Trigonal AuScAsCl from first principles

AuScAsCl was modelled from AuInAsI (P3m1; itself made from CdSe by substitution) by replacing I by Cl, then replacing In by Sc.

How was it computed?
rev-vdW-DF2: plane-wave DFT (Quantum ESPRESSO), gave the structure

Computing times, on virtual CPUs of a shared server
Method | k-points | One run
rev-vdW-DF2 (Quantum ESPRESSO) | 10×10×5 | 1.8 min on 6 CPUs
One run is the wall time to compute the 4-atom cell from scratch, at fixed geometry with those k-points, plus any analysis of its bands, orbitals and charges, which differs between methods.

A machine-learned potential finds that this structure, once disturbed, distorts and gains at least 252 meV per atom. The density of states is a broadened average over interpolated bands, and can be 20% or more from the value at the Fermi level itself. In a related crystal, the mean Fermi velocity still moved on a denser k-mesh. The Fermi velocity is from interpolated bands, which at times puts it 10 to 20% too low.

Where are the atoms?
The crystal is trigonal (P3m1). Its primitive cell in POSCAR format:
AuScAsCl
1.0
4.1514 0 0
-2.0757 3.5952 0
0 0 6.7015
As Sc Cl Au
1 1 1 1
Direct
0 0 0.9554
0 0 0.5705
0.6667 0.3333 0.3828
0.6667 0.3333 0.843

What does the calculation predict?
Method | Formation energy (eV/atom) | Volume per atom (Å³) | Density of states at E_F (states/eV per atom) | Mean Fermi velocity (10⁵ m/s)
rev-vdW-DF2 | −0.719 | 25.01 | 0.83 | 1.8

It has no band gap in rev-vdW-DF2, and the states at the Fermi level are mainly Sc d. Local-orbital LDA in the program SIESTA disagrees on the volume per atom, giving 22.06 Å³.